Relaxed structures: La5Sb3Br

One point defect at a time was put into La5Sb3Br: Br vacancy; Sb-on-Br antisite; Sb vacancy. The perfect cell has 36 atoms. Its lattice was held, and the atoms relaxed.

A neutral Br vacancy in La5Sb3Br (P63/mcm), 36-atom cell, relaxed in r2SCAN:
{"group": "P-31m", "cell": {"a": 9.68, "c": 13.617}, "sites": [["Br", "1b", 0, 0, 0.5], ["Br", "2e", 0, 0, 0.2432], ["La", "2c", "1/3", "2/3", 0], ["La", "2d", "1/3", "2/3", 0.5], ["La", "4h", "1/3", "2/3", 0.2497], ["La", "6k", 0, 0.2691, 0.1181], ["La", "6k", 0, 0.2739, 0.6264], ["Sb", "6k", 0, 0.3812, 0.8762], ["Sb", "6k", 0, 0.3823, 0.3741]]}

A neutral Br vacancy in La5Sb3Br (P63/mcm), 36-atom cell, relaxed in PBEsol:
{"group": "P-31m", "cell": {"a": 9.529, "c": 13.346}, "sites": [["Br", "1b", 0, 0, 0.5], ["Br", "2e", 0, 0, 0.2422], ["La", "2c", "1/3", "2/3", 0], ["La", "2d", "1/3", "2/3", 0.5], ["La", "4h", "1/3", "2/3", 0.2497], ["La", "6k", 0, 0.2688, 0.1185], ["La", "6k", 0, 0.2708, 0.6268], ["Sb", "6k", 0, 0.3823, 0.8758], ["Sb", "6k", 0, 0.3841, 0.3741]]}

A neutral Sb-on-Br antisite in La5Sb3Br (P63/mcm), 36-atom cell, relaxed in r2SCAN:
{"group": "P-31m", "cell": {"a": 9.68, "c": 13.617}, "sites": [["Br", "1b", 0, 0, 0.5], ["Br", "2e", 0, 0, 0.2574], ["La", "2c", "1/3", "2/3", 0], ["La", "2d", "1/3", "2/3", 0.5], ["La", "4h", "1/3", "2/3", 0.2511], ["La", "6k", 0, 0.2689, 0.1266], ["La", "6k", 0, 0.2759, 0.623], ["Sb", "1a", 0, 0, 0], ["Sb", "6k", 0, 0.3816, 0.3758], ["Sb", "6k", 0, 0.3865, 0.8742]]}

A neutral Sb-on-Br antisite in La5Sb3Br (P63/mcm), 36-atom cell, relaxed in PBEsol:
{"group": "P-31m", "cell": {"a": 9.529, "c": 13.346}, "sites": [["Br", "1b", 0, 0, 0.5], ["Br", "2e", 0, 0, 0.256], ["La", "2c", "1/3", "2/3", 0], ["La", "2d", "1/3", "2/3", 0.5], ["La", "4h", "1/3", "2/3", 0.2512], ["La", "6k", 0, 0.2696, 0.1271], ["La", "6k", 0, 0.2732, 0.6239], ["Sb", "1a", 0, 0, 0], ["Sb", "6k", 0, 0.383, 0.3759], ["Sb", "6k", 0, 0.3859, 0.8748]]}

A neutral Sb vacancy in La5Sb3Br (P63/mcm), 36-atom cell, relaxed in r2SCAN:
{"group": "Amm2", "cell": {"a": 13.617, "b": 16.767, "c": 9.68}, "sites": [["Br", "4c", 0.1244, 0, 0.9957], ["Br", "4c", 0.3762, 0, 0.0067], ["La", "2a", 0, 0, 0.7208], ["La", "2b", 0.5, 0, 0.715], ["La", "4c", 0.2407, 0, 0.275], ["La", "4d", 0, 0.1386, 0.1375], ["La", "4e", 0.5, 0.1397, 0.142], ["La", "8f", 0.1261, 0.1675, 0.5003], ["La", "8f", 0.2517, 0.1374, 0.8624], ["La", "8f", 0.3706, 0.1695, 0.4998], ["Sb", "2a", 0, 0, 0.3813], ["Sb", "4c", 0.2566, 0, 0.6136], ["Sb", "4d", 0, 0.1903, 0.8086], ["Sb", "4e", 0.5, 0.1889, 0.8118], ["Sb", "8f", 0.2504, 0.1899, 0.1921]]}

A neutral Sb vacancy in La5Sb3Br (P63/mcm), 36-atom cell, relaxed in PBEsol:
{"group": "Amm2", "cell": {"a": 13.346, "b": 16.504, "c": 9.529}, "sites": [["Br", "4c", 0.1237, 0, 0.9946], ["Br", "4c", 0.3756, 0, 0.004], ["La", "2a", 0, 0, 0.2814], ["La", "2b", 0.5, 0, 0.2775], ["La", "4c", 0.2577, 0, 0.7273], ["La", "4d", 0, 0.1388, 0.8584], ["La", "4e", 0.5, 0.1374, 0.8637], ["La", "8f", 0.1289, 0.1696, 0.4998], ["La", "8f", 0.2486, 0.1363, 0.1366], ["La", "8f", 0.3741, 0.1673, 0.5], ["Sb", "2b", 0.5, 0, 0.6181], ["Sb", "4c", 0.2443, 0, 0.3871], ["Sb", "4d", 0, 0.1894, 0.1883], ["Sb", "4e", 0.5, 0.1909, 0.1919], ["Sb", "8f", 0.2499, 0.1907, 0.8075]]}
